Relaxed structures: ScNbO4

In ScNbO4, every Sc atom was replaced by Al, La or Lu. Each began in the structure of ScNbO4, and the atoms and the lattice relaxed within its symmetry.

AlNbO4 (P-4m2), held on the lattice of ScNbO4, relaxed in r2SCAN (VASP):
{"group": "P-4m2", "cell": {"a": 3.496, "c": 5.201}, "sites": [["Al", "1a", 0, 0, 0], ["Nb", "1c", 0.5, 0.5, 0.5], ["O", "2g", 0, 0.5, 0.162], ["O", "2g", 0, 0.5, 0.6568]]}
